Relaxed structures: MgHgZn2Te4

One point defect at a time was put into MgHgZn2Te4: Zn-on-Mg antisite; Zn vacancy (site 2 of 2). The perfect cell has 32 atoms. Its lattice was held, and the atoms relaxed.

A neutral Zn-on-Mg antisite in MgHgZn2Te4 (R3m), 32-atom cell, relaxed in r2SCAN (VASP):
{"group": "R3m", "cell": {"a": 8.909, "c": 44.017}, "sites": [["Hg", "3a", 0, 0, 0.6285], ["Hg", "9b", 0.0045, 0.5022, 0.6275], ["Mg", "9b", 0.1667, 0.3334, 0.2061], ["Te", "3a", 0, 0, 0.1834], ["Te", "3a", 0, 0, 0.4382], ["Te", "3a", 0, 0, 0.6924], ["Te", "3a", 0, 0, 0.9328], ["Te", "9b", 0.0008, 0.5004, 0.6917], ["Te", "9b", 0.1667, 0.3335, 0.771], ["Te", "9b", 0.1669, 0.3338, 0.2694], ["Te", "9b", 0.1714, 0.3428, 0.5175], ["Zn", "3a", 0, 0, 0.1232], ["Zn", "3a", 0, 0, 0.3772], ["Zn", "3a", 0, 0, 0.8717], ["Zn", "9b", 0.1669, 0.3338, 0.7107], ["Zn", "9b", 0.1674, 0.3349, 0.457]]}

A neutral Zn-on-Mg antisite in MgHgZn2Te4 (R3m), 32-atom cell, relaxed in PBEsol (VASP):
{"group": "R3m", "cell": {"a": 8.847, "c": 43.735}, "sites": [["Hg", "3a", 0, 0, 0.3713], ["Hg", "9b", 0.169, 0.3381, 0.7058], ["Mg", "9b", 0.0002, 0.5001, 0.1271], ["Te", "3a", 0, 0, 0.0671], ["Te", "3a", 0, 0, 0.3075], ["Te", "3a", 0, 0, 0.5618], ["Te", "3a", 0, 0, 0.817], ["Te", "9b", 0, 0.5, 0.5624], ["Te", "9b", 0.0005, 0.5003, 0.0635], ["Te", "9b", 0.0107, 0.5054, 0.816], ["Te", "9b", 0.1671, 0.3341, 0.6416], ["Zn", "3a", 0, 0, 0.1281], ["Zn", "3a", 0, 0, 0.6228], ["Zn", "3a", 0, 0, 0.8772], ["Zn", "9b", 0.0006, 0.5003, 0.6228], ["Zn", "9b", 0.0017, 0.5008, 0.8765]]}

A neutral Zn vacancy (site 2 of 2) in MgHgZn2Te4 (R3m), 32-atom cell, spin-polarized, relaxed in r2SCAN (VASP):
{"group": "R3m", "cell": {"a": 8.909, "c": 44.017}, "sites": [["Hg", "3a", 0, 0, 0.6294], ["Hg", "9b", 0.0033, 0.5017, 0.6313], ["Mg", "3a", 0, 0, 0.8713], ["Mg", "9b", 0.0004, 0.5002, 0.8723], ["Te", "3a", 0, 0, 0.1828], ["Te", "3a", 0, 0, 0.4343], ["Te", "3a", 0, 0, 0.6927], ["Te", "3a", 0, 0, 0.9357], ["Te", "9b", 0.0009, 0.5005, 0.4372], ["Te", "9b", 0.0014, 0.5007, 0.1827], ["Te", "9b", 0.0023, 0.5011, 0.9363], ["Te", "9b", 0.1698, 0.3395, 0.0268], ["Zn", "3a", 0, 0, 0.1219], ["Zn", "9b", 0.0088, 0.5044, 0.1218], ["Zn", "9b", 0.1711, 0.3423, 0.7098]]}

A neutral Zn vacancy (site 2 of 2) in MgHgZn2Te4 (R3m), 32-atom cell, spin-polarized, relaxed in PBEsol (VASP):
{"group": "R3m", "cell": {"a": 8.847, "c": 43.735}, "sites": [["Hg", "3a", 0, 0, 0.8703], ["Hg", "9b", 0.1686, 0.3371, 0.2017], ["Mg", "3a", 0, 0, 0.6286], ["Mg", "9b", 0.1668, 0.3335, 0.9607], ["Te", "3a", 0, 0, 0.0682], ["Te", "3a", 0, 0, 0.3175], ["Te", "3a", 0, 0, 0.5637], ["Te", "3a", 0, 0, 0.807], ["Te", "9b", 0.0108, 0.5054, 0.8061], ["Te", "9b", 0.1674, 0.3347, 0.3962], ["Te", "9b", 0.1676, 0.3352, 0.6512], ["Te", "9b", 0.1679, 0.3359, 0.8964], ["Zn", "3a", 0, 0, 0.3784], ["Zn", "9b", 0.0099, 0.5049, 0.1235], ["Zn", "9b", 0.1731, 0.3463, 0.712]]}
